Relaxed structures: BaIr2GaSn

One point defect at a time was put into BaIr2GaSn: Ga vacancy; Ir-on-Sn antisite; Sn-on-Ir antisite (4-fold site). The perfect cell has 30 atoms. Its lattice was held, and the atoms relaxed.

BaIr2GaSn (P4/nmm), relaxed in PBEsol:
{"group": "P4/nmm", "origin": 2, "cell": {"a": 4.432, "c": 10.799}, "sites": [["Ba", "2c", 0.25, 0.25, 0.7426], ["Ga", "2b", 0.25, 0.75, 0.5], ["Ir", "2a", 0.25, 0.75, 0], ["Ir", "2c", 0.25, 0.25, 0.3851], ["Sn", "2c", 0.25, 0.25, 0.1319]]}

A neutral Ga vacancy in BaIr2GaSn (P4/nmm), 30-atom cell, relaxed in r2SCAN:
{"group": "C222", "cell": {"a": 6.333, "b": 18.999, "c": 10.843}, "sites": [["Ba", "4k", 0.25, 0.25, 0.2572], ["Ba", "8l", 0.2406, 0.0803, 0.7329], ["Ga", "2c", 0, 0.5, 0.5], ["Ga", "4h", 0, 0.1641, 0.5], ["Ga", "4h", 0, 0.3288, 0.5], ["Ir", "2a", 0, 0, 0], ["Ir", "2b", 0, 0.5, 0], ["Ir", "4g", 0, 0.167, 0], ["Ir", "4g", 0, 0.3323, 0], ["Ir", "4k", 0.25, 0.25, 0.6153], ["Ir", "8l", 0.2288, 0.4101, 0.3829], ["Sn", "4k", 0.25, 0.25, 0.8681], ["Sn", "8l", 0.2465, 0.4161, 0.1292]]}

A neutral Ga vacancy in BaIr2GaSn (P4/nmm), 30-atom cell, relaxed in PBEsol:
{"group": "C222", "cell": {"a": 6.268, "b": 18.805, "c": 10.799}, "sites": [["Ba", "4k", 0.25, 0.25, 0.2592], ["Ba", "8l", 0.2416, 0.0802, 0.7335], ["Ga", "2c", 0, 0.5, 0.5], ["Ga", "4h", 0, 0.1637, 0.5], ["Ga", "4h", 0, 0.3305, 0.5], ["Ir", "2a", 0, 0, 0], ["Ir", "2b", 0, 0.5, 0], ["Ir", "4g", 0, 0.1676, 0], ["Ir", "4g", 0, 0.3317, 0], ["Ir", "4k", 0.25, 0.25, 0.6146], ["Ir", "8l", 0.233, 0.4118, 0.3819], ["Sn", "4k", 0.25, 0.25, 0.865], ["Sn", "8l", 0.2468, 0.4157, 0.1307]]}

A neutral Ir-on-Sn antisite in BaIr2GaSn (P4/nmm), 30-atom cell, relaxed in r2SCAN:
{"group": "Cmm2", "cell": {"a": 6.333, "b": 18.999, "c": 10.843}, "sites": [["Ba", "2a", 0, 0, 0.2596], ["Ba", "2b", 0, 0.5, 0.7432], ["Ba", "4e", 0, 0.1656, 0.7485], ["Ba", "4e", 0, 0.3335, 0.2549], ["Ga", "4c", 0.25, 0.25, 0.5014], ["Ga", "8f", 0.2447, 0.4144, 0.503], ["Ir", "2a", 0, 0, 0.6143], ["Ir", "2a", 0, 0, 0.8352], ["Ir", "2b", 0, 0.5, 0.3896], ["Ir", "4c", 0.25, 0.25, 0.0018], ["Ir", "4e", 0, 0.1668, 0.3871], ["Ir", "4e", 0, 0.3308, 0.6204], ["Ir", "8f", 0.2239, 0.0739, 0.9926], ["Sn", "2b", 0, 0.5, 0.1277], ["Sn", "4e", 0, 0.1644, 0.1288], ["Sn", "4e", 0, 0.3384, 0.881]]}

A neutral Ir-on-Sn antisite in BaIr2GaSn (P4/nmm), 30-atom cell, relaxed in PBEsol:
{"group": "Cmm2", "cell": {"a": 6.268, "b": 18.805, "c": 10.799}, "sites": [["Ba", "2a", 0, 0, 0.2593], ["Ba", "2b", 0, 0.5, 0.7437], ["Ba", "4e", 0, 0.1654, 0.748], ["Ba", "4e", 0, 0.3334, 0.2556], ["Ga", "4c", 0.25, 0.25, 0.5018], ["Ga", "8f", 0.2445, 0.4148, 0.5031], ["Ir", "2a", 0, 0, 0.6146], ["Ir", "2a", 0, 0, 0.836], ["Ir", "2b", 0, 0.5, 0.387], ["Ir", "4c", 0.25, 0.25, 0.0018], ["Ir", "4e", 0, 0.1666, 0.3861], ["Ir", "4e", 0, 0.3308, 0.6217], ["Ir", "8f", 0.2243, 0.0744, 0.9922], ["Sn", "2b", 0, 0.5, 0.1291], ["Sn", "4e", 0, 0.1645, 0.1311], ["Sn", "4e", 0, 0.3381, 0.8785]]}

A neutral Sn-on-Ir antisite (4-fold site) in BaIr2GaSn (P4/nmm), 30-atom cell, relaxed in r2SCAN:
{"group": "C222", "cell": {"a": 6.333, "b": 18.999, "c": 10.843}, "sites": [["Ba", "4k", 0.25, 0.25, 0.2532], ["Ba", "8l", 0.2399, 0.0859, 0.7355], ["Ga", "2c", 0, 0.5, 0.5], ["Ga", "2d", 0, 0, 0.5], ["Ga", "4h", 0, 0.171, 0.5], ["Ga", "4h", 0, 0.3283, 0.5], ["Ir", "2b", 0, 0.5, 0], ["Ir", "4g", 0, 0.1595, 0], ["Ir", "4g", 0, 0.3383, 0], ["Ir", "4k", 0.25, 0.25, 0.6213], ["Ir", "8l", 0.2475, 0.4143, 0.3955], ["Sn", "2a", 0, 0, 0], ["Sn", "4k", 0.25, 0.25, 0.8794], ["Sn", "8l", 0.2285, 0.4157, 0.1473]]}

A neutral Sn-on-Ir antisite (4-fold site) in BaIr2GaSn (P4/nmm), 30-atom cell, relaxed in PBEsol:
{"group": "C222", "cell": {"a": 6.268, "b": 18.805, "c": 10.799}, "sites": [["Ba", "4k", 0.25, 0.25, 0.2512], ["Ba", "8l", 0.2389, 0.0867, 0.7341], ["Ga", "2c", 0, 0.5, 0.5], ["Ga", "2d", 0, 0, 0.5], ["Ga", "4h", 0, 0.1724, 0.5], ["Ga", "4h", 0, 0.3271, 0.5], ["Ir", "2b", 0, 0.5, 0], ["Ir", "4g", 0, 0.157, 0], ["Ir", "4g", 0, 0.3401, 0], ["Ir", "4k", 0.25, 0.25, 0.6257], ["Ir", "8l", 0.2481, 0.4137, 0.3962], ["Sn", "2a", 0, 0, 0], ["Sn", "4k", 0.25, 0.25, 0.8812], ["Sn", "8l", 0.2275, 0.4167, 0.1507]]}
